Relaxed structures: Zr2CS

In Zr2CS, every Zr atom was replaced by Ti, Nb, Sn or Hf. Each began in the structure of Zr2CS, and the atoms and the lattice relaxed within its symmetry.

Sn2CS (P63/mmc), unstable to distortion according to a learned potential, relaxed in r2SCAN (VASP):
{"group": "P6_3/mmc", "cell": {"a": 3.608, "c": 12.834}, "sites": [["C", "2a", 0, 0, 0], ["S", "2d", "1/3", "2/3", 0.75], ["Sn", "4f", "1/3", "2/3", 0.1014]]}

Nb2CS (P63/mmc), held on the lattice of Zr2CS, relaxed in r2SCAN (VASP):
{"group": "P6_3/mmc", "cell": {"a": 3.428, "c": 12.198}, "sites": [["C", "2a", 0, 0, 0], ["Nb", "4f", "1/3", "2/3", 0.0889], ["S", "2d", "1/3", "2/3", 0.75]]}
